Relaxed structures: KNaGa2O4

The Na and K atoms of KNaGa2O4 were arranged in different patterns on the sites that they share. All patterns used one cell of 24 atoms with 6 of these sites, and the atoms and the lattice relaxed.

KNaGa2O4 (C2/m), relaxed in PBEsol (VASP):
{"group": "C2/m", "cell": {"a": 11.518, "b": 3.028, "c": 5.264, "beta": 98.27}, "sites": [["Ga", "4i", 0.2499, 0.5, 0.2527], ["K", "2a", 0, 0, 0], ["Na", "2d", 0, 0.5, 0.5], ["O", "4i", 0.1548, 0, 0.3955], ["O", "4i", 0.1618, 0.5, 0.8792]]}

KNaGa2O4 (C2/m), relaxed in WC (SIESTA):
{"group": "C2/m", "cell": {"a": 11.508, "b": 3.047, "c": 5.291, "beta": 98.44}, "sites": [["Ga", "4i", 0.2497, 0.5, 0.2524], ["K", "2a", 0, 0, 0], ["Na", "2d", 0, 0.5, 0.5], ["O", "4i", 0.154, 0, 0.3948], ["O", "4i", 0.1607, 0.5, 0.8789]]}

KNaGa2O4 (P-1), relaxed in WC (SIESTA):
{"group": "P-1", "cell": {"a": 6.105, "b": 7.352, "c": 7.361, "alpha": 66.5, "beta": 65.63, "gamma": 78.13}, "sites": [["Ga", "2i", 0.0837, 0.3341, 0.1658], ["Ga", "2i", 0.2531, 0.0001, 0.4994], ["Ga", "2i", 0.4178, 0.6672, 0.8329], ["K", "1a", 0, 0, 0], ["K", "2i", 0.168, 0.6677, 0.335], ["Na", "1d", 0.5, 0, 0], ["Na", "2i", 0.3359, 0.3335, 0.6677], ["O", "2i", 0.0641, 0.6339, 0.0496], ["O", "2i", 0.1006, 0.0352, 0.2871], ["O", "2i", 0.2417, 0.3014, 0.3829], ["O", "2i", 0.2738, 0.6919, 0.6222], ["O", "2i", 0.4043, 0.9785, 0.7142], ["O", "2i", 0.4296, 0.3577, 0.9552]]}

KNaGa2O4 (P1), relaxed in WC (SIESTA):
24
Lattice="0.8967 -3.0408 -5.2105 -5.7684 4.5679 -0.0882 5.7739 4.5808 0.103" pbc="T T T"
Na 0.854 0.024 -5.173
K 0.853 3.072 -5.159
K 0.856 6.11 -5.136
O -1.034 1.51 -4.559
O -1.106 4.585 -4.553
O 4.66 3.067 -4.506
Ga -2.238 3.058 -3.889
Ga 3.461 1.522 -3.811
Ga 3.536 4.592 -3.792
O -3.415 1.514 -3.187
O 2.279 0.024 -3.141
O 2.283 3.065 -3.084
Na 0.408 1.542 -2.553
K 6.165 3.051 -2.461
Na 0.404 4.541 -2.528
O -1.43 3.061 -1.987
O -1.549 6.066 -2.007
O 4.244 4.596 -1.891
Ga -2.681 4.574 -1.297
Ga 3.013 3.054 -1.205
Ga 3.093 6.106 -1.199
O -3.816 3.066 -0.618
O 1.864 1.545 -0.521
O 1.839 4.548 -0.538
